Crystal record: Sb4SeS2Te3 (P1)

Sb4SeS2Te3 was derived from Sb4S3Te3 (Cm; itself made from Bi2Te3 by substitution) by replacing 33.3% of the S by Se in an ordered pattern.

Method
Structure relaxed by PBE+D3(BJ) in a DFT program. Relaxed separately: the machine-learned potential PET-OMAD-S+D3(BJ).

Computing times, on virtual CPUs of a shared Intel Xeon (Granite Rapids) server
Method | k-points | One run
PBE+D3(BJ) | 3×3×2 | 6 min on 2 CPUs
r2SCAN+D3(BJ) | 3×3×2 | 94 s on 2 CPUs
PET-OMAD-S+D3(BJ) | n/a | under 1 s on 1 CPU
One run is the wall time to compute the 20-atom cell from scratch, at fixed geometry with those k-points, plus any analysis of its bands, orbitals and charges, which differs between methods.

Spin-orbit coupling is left out of the properties listed below, though the crystal holds Te. The formation energy's elemental references include the S8 molecule.

Structure
The crystal is triclinic (P1). Its primitive cell in POSCAR format:
Sb4SeS2Te3
1.0
-0.8267 -4.1147 7.0331
0.8131 -4.0978 -7.0248
9.8055 2.0687 -0.0092
Se S Sb Te
2 4 8 6
Direct
0.2863 0.896 0.3664
0.712 0.5998 0.627
0.7868 0.3962 0.3459
0.2181 0.1049 0.6507
0.2214 0.6157 0.6438
0.7084 0.1015 0.6462
0.102 0.7991 0.7807
0.5949 0.2913 0.7895
0.9068 0.6935 0.2191
0.398 0.2006 0.1928
0.5843 0.7986 0.7703
0.0997 0.292 0.7974
0.4008 0.7054 0.216
0.8982 0.2089 0.2034
0.4994 0.5023 0.9942
0.9971 0.9973 0.9952
0.2913 0.3947 0.3871
0.7987 0.9064 0.3918
0.4973 0.9938 0.9914
0.9984 0.5018 0.991

Stability
At 0 K, PET-OMAD-S+D3(BJ) finds no imaginary vibration in a supercell of 80 atoms.

Properties
Method | Band gap (eV) | Formation energy (eV/atom) | Volume per atom (Å³) | Bulk modulus (GPa)
PBE+D3(BJ) | 0.29 | −0.183 | 28.29 | n/a
PET-OMAD-S+D3(BJ) | n/a | −0.184 | 26.38 | 47

The PBE+D3(BJ) gap is so narrow that the bands may be crossed or inverted.